Relaxed structures: Mn2RuSi

In Mn2RuSi, every Ru atom was replaced by Co or Ni. Each began in the structure of Mn2RuSi, and the atoms and the lattice relaxed within its symmetry.

Mn2RuSi (F-43m), spin-polarized, relaxed in PBEsol (GPAW) (doubtful):
{"group": "F-43m", "cell": {"a": 5.73}, "sites": [["Mn", "4a", 0, 0, 0], ["Mn", "4c", 0.25, 0.25, 0.25], ["Ru", "4b", 0, 0, 0.5], ["Si", "4d", 0.25, 0.25, 0.75]]}

Mn2NiSi (F-43m), spin-polarized, not the ground state, relaxed in PBEsol (GPAW):
{"group": "F-43m", "cell": {"a": 5.602}, "sites": [["Mn", "4a", 0, 0, 0], ["Mn", "4c", 0.25, 0.25, 0.25], ["Ni", "4b", 0, 0, 0.5], ["Si", "4d", 0.25, 0.25, 0.75]]}

Mn2NiSi (F-43m), spin-polarized, not the ground state, relaxed in PBE (VASP):
{"group": "F-43m", "cell": {"a": 5.663}, "sites": [["Mn", "4a", 0, 0, 0], ["Mn", "4c", 0.25, 0.25, 0.25], ["Ni", "4b", 0, 0, 0.5], ["Si", "4d", 0.25, 0.25, 0.75]]}

Mn2NiSi (F-43m), spin-polarized, not the ground state, relaxed in r2SCAN (VASP) (doubtful):
{"group": "F-43m", "cell": {"a": 5.776}, "sites": [["Mn", "4a", 0, 0, 0], ["Mn", "4c", 0.25, 0.25, 0.25], ["Ni", "4b", 0, 0, 0.5], ["Si", "4d", 0.25, 0.25, 0.75]]}

Mn2NiSi (F-43m), held on the lattice of Mn2RuSi, spin-polarized, relaxed in PBEsol (GPAW):
{"group": "F-43m", "cell": {"a": 5.73}, "sites": [["Mn", "4a", 0, 0, 0], ["Mn", "4c", 0.25, 0.25, 0.25], ["Ni", "4b", 0, 0, 0.5], ["Si", "4d", 0.25, 0.25, 0.75]]}

Mn2NiSi (F-43m), held on the lattice of Mn2RuSi, spin-polarized, relaxed in PBE (VASP):
{"group": "F-43m", "cell": {"a": 5.784}, "sites": [["Mn", "4a", 0, 0, 0], ["Mn", "4c", 0.25, 0.25, 0.25], ["Ni", "4b", 0, 0, 0.5], ["Si", "4d", 0.25, 0.25, 0.75]]}

Mn2NiSi (F-43m), held on the lattice of Mn2RuSi, spin-polarized, relaxed in r2SCAN (VASP) (doubtful):
{"group": "F-43m", "cell": {"a": 5.973}, "sites": [["Mn", "4a", 0, 0, 0], ["Mn", "4c", 0.25, 0.25, 0.25], ["Ni", "4b", 0, 0, 0.5], ["Si", "4d", 0.25, 0.25, 0.75]]}
